Relaxed structures: In3Ga2As5

Films of In3Ga2As5 with (100) faces were cut to different thicknesses. Each has the bulk's composition, and bare surfaces. Indices refer to the conventional cell of the ordered crystal (Imm2). On the cubic axes of the simpler crystal in which Ga and In aren't told apart, (100) is of the type {110}. The in-plane lattice was held at the bulk's, and all atoms relaxed.

In3Ga2As5 (Imm2), relaxed in r2SCAN:
{"group": "Imm2", "cell": {"a": 4.19, "b": 21.037, "c": 5.918}, "sites": [["As", "2a", 0, 0, 0.0164], ["As", "4d", 0, 0.2062, 0.9783], ["As", "4d", 0, 0.3938, 0.0162], ["Ga", "4d", 0, 0.2964, 0.2453], ["In", "2b", 0, 0.5, 0.2533], ["In", "4d", 0, 0.1063, 0.2503]]}

In3Ga2As5 (Imm2), relaxed in PBEsol:
{"group": "Imm2", "cell": {"a": 4.18, "b": 20.973, "c": 5.902}, "sites": [["As", "2a", 0, 0, 0.9838], ["As", "4d", 0, 0.2062, 0.0216], ["As", "4d", 0, 0.3938, 0.984], ["Ga", "4d", 0, 0.2965, 0.754], ["In", "2b", 0, 0.5, 0.7472], ["In", "4d", 0, 0.1063, 0.7499]]}

The (100) surface of In3Ga2As5 (Imm2), 4.2 Å film, relaxed in r2SCAN:
20
Lattice="5.9182 0 0 0 21.0367 0 0 0 15.0901" pbc="T T F"
As 2.652 10.518 6.083
As 2.649 2.196 6.267
As 2.865 6.168 6.307
As 2.865 14.869 6.307
As 2.649 18.841 6.267
Ga 1.732 4.228 7.241
In 1.699 8.338 7.195
In 1.699 12.699 7.195
Ga 1.732 16.809 7.241
In 1.652 0 7.322
Ga 4.691 6.291 7.849
In 4.611 10.518 7.768
Ga 4.691 14.746 7.849
In 4.658 2.18 7.895
In 4.658 18.857 7.895
As 5.824 4.351 8.783
As 5.608 8.322 8.823
As 5.608 12.715 8.823
As 5.824 16.686 8.783
As 5.611 0 9.007

The (100) surface of In3Ga2As5 (Imm2), 4.2 Å film, relaxed in PBEsol:
20
Lattice="5.9021 0 0 0 20.9726 0 0 0 15.0901" pbc="T T F"
As 2.643 10.486 6.083
As 2.641 2.188 6.256
As 2.85 6.151 6.29
As 2.85 14.822 6.29
As 2.641 18.784 6.256
In 1.699 8.313 7.209
In 1.699 12.659 7.209
In 1.654 0 7.329
Ga 1.728 4.214 7.252
Ga 1.728 16.758 7.252
Ga 4.679 6.272 7.838
In 4.605 10.486 7.761
Ga 4.679 14.7 7.838
In 4.65 2.173 7.881
In 4.65 18.8 7.881
As 5.801 4.335 8.8
As 5.592 8.298 8.834
As 5.592 12.675 8.834
As 5.801 16.637 8.8
As 5.594 0 9.008

The (100) surface of In3Ga2As5 (Imm2), 6.3 Å film, relaxed in r2SCAN:
30
Lattice="5.9182 0 0 0 21.0367 0 0 0 17.1802" pbc="T T F"
As 2.889 2.231 6.204
As 2.958 10.518 6.158
As 2.889 18.806 6.204
As 3.086 6.152 6.362
As 3.086 14.884 6.362
In 1.645 0 6.806
In 1.69 8.33 6.826
In 1.69 12.707 6.826
Ga 1.728 4.22 6.94
Ga 1.728 16.816 6.94
As 5.619 0 8.59
In 4.151 2.211 8.59
As 5.819 4.305 8.59
Ga 4.221 6.252 8.59
As 5.632 8.313 8.59
In 4.124 10.518 8.59
As 5.632 12.723 8.59
Ga 4.221 14.784 8.59
As 5.819 16.732 8.59
In 4.151 18.825 8.59
Ga 1.728 4.22 10.24
Ga 1.728 16.816 10.24
In 1.645 0 10.375
In 1.69 8.33 10.354
In 1.69 12.707 10.354
As 3.086 6.152 10.818
As 3.086 14.884 10.818
As 2.889 2.231 10.976
As 2.958 10.518 11.023
As 2.889 18.806 10.976

The (100) surface of In3Ga2As5 (Imm2), 6.3 Å film, relaxed in PBEsol:
30
Lattice="5.9021 0 0 0 20.9726 0 0 0 17.1802" pbc="T T F"
As 2.89 2.222 6.201
As 2.963 10.486 6.155
As 2.89 18.751 6.201
As 3.086 6.134 6.357
As 3.086 14.839 6.357
In 1.647 0 6.828
In 1.697 8.308 6.85
In 1.697 12.664 6.85
Ga 1.726 4.206 6.959
Ga 1.726 16.766 6.959
As 5.59 0 8.59
In 4.118 2.209 8.59
As 5.787 4.293 8.59
Ga 4.187 6.233 8.59
As 5.61 8.287 8.59
In 4.099 10.486 8.59
As 5.61 12.685 8.59
Ga 4.187 14.739 8.59
As 5.787 16.679 8.59
In 4.118 18.764 8.59
Ga 1.726 4.206 10.221
Ga 1.726 16.766 10.221
In 1.697 8.308 10.33
In 1.697 12.664 10.33
In 1.647 0 10.352
As 3.086 6.134 10.823
As 3.086 14.839 10.823
As 2.89 2.222 10.979
As 2.963 10.486 11.025
As 2.89 18.751 10.979

The (100) surface of In3Ga2As5 (Imm2), 8.4 Å film, relaxed in r2SCAN:
40
Lattice="5.9182 0 0 0 21.0367 0 0 0 19.2703" pbc="T T F"
As 2.926 10.518 6.073
As 2.874 2.24 6.186
As 2.874 18.797 6.186
As 3.097 6.141 6.362
As 3.097 14.895 6.362
In 1.721 0 6.942
In 1.759 8.33 6.925
In 1.759 12.707 6.925
Ga 1.777 4.222 7.054
Ga 1.777 16.815 7.054
In 4.273 2.211 8.443
In 4.247 10.518 8.372
In 4.273 18.826 8.443
Ga 4.33 6.253 8.493
Ga 4.33 14.784 8.493
As 5.694 8.31 8.618
As 5.694 12.727 8.618
As 5.698 0 8.672
As 5.888 4.315 8.68
As 5.888 16.722 8.68
As 2.929 6.204 10.59
As 2.739 10.518 10.598
As 2.929 14.833 10.59
As 2.735 2.208 10.652
As 2.735 18.828 10.652
Ga 1.37 4.265 10.777
In 1.314 8.308 10.828
In 1.314 12.729 10.828
Ga 1.37 16.772 10.777
In 1.288 0 10.898
Ga 4.737 6.297 12.216
Ga 4.737 14.74 12.216
In 4.719 2.189 12.345
In 4.681 10.518 12.329
In 4.719 18.848 12.345
As 0.138 4.377 12.908
As 0.138 16.66 12.908
As 5.833 8.278 13.084
As 5.833 12.758 13.084
As 5.885 0 13.197

The (100) surface of In3Ga2As5 (Imm2), 8.4 Å film, relaxed in PBEsol:
40
Lattice="5.9021 0 0 0 20.9726 0 0 0 19.2703" pbc="T T F"
As 2.921 10.486 6.079
As 2.874 2.232 6.187
As 2.874 18.741 6.187
As 3.091 6.124 6.357
As 3.091 14.848 6.357
In 1.731 0 6.97
In 1.764 8.307 6.958
In 1.764 12.666 6.958
Ga 1.778 4.207 7.079
Ga 1.778 16.766 7.079
In 4.256 2.205 8.445
In 4.23 10.486 8.376
In 4.256 18.768 8.445
Ga 4.308 6.234 8.492
Ga 4.308 14.739 8.492
As 5.673 8.286 8.63
As 5.673 12.687 8.63
As 5.679 0 8.679
As 5.863 4.302 8.692
As 5.863 16.671 8.692
As 2.722 2.2 10.641
As 2.912 6.185 10.578
As 2.728 10.486 10.591
As 2.912 14.788 10.578
As 2.722 18.772 10.641
Ga 1.357 4.252 10.779
In 1.305 8.281 10.826
In 1.305 12.691 10.826
Ga 1.357 16.72 10.779
In 1.279 0 10.894
Ga 4.729 6.279 12.192
Ga 4.729 14.693 12.192
In 4.715 2.18 12.312
In 4.682 10.486 12.3
In 4.715 18.793 12.312
As 0.14 4.362 12.914
As 0.14 16.611 12.914
As 5.825 8.254 13.084
As 5.825 12.718 13.084
As 5.872 0 13.192
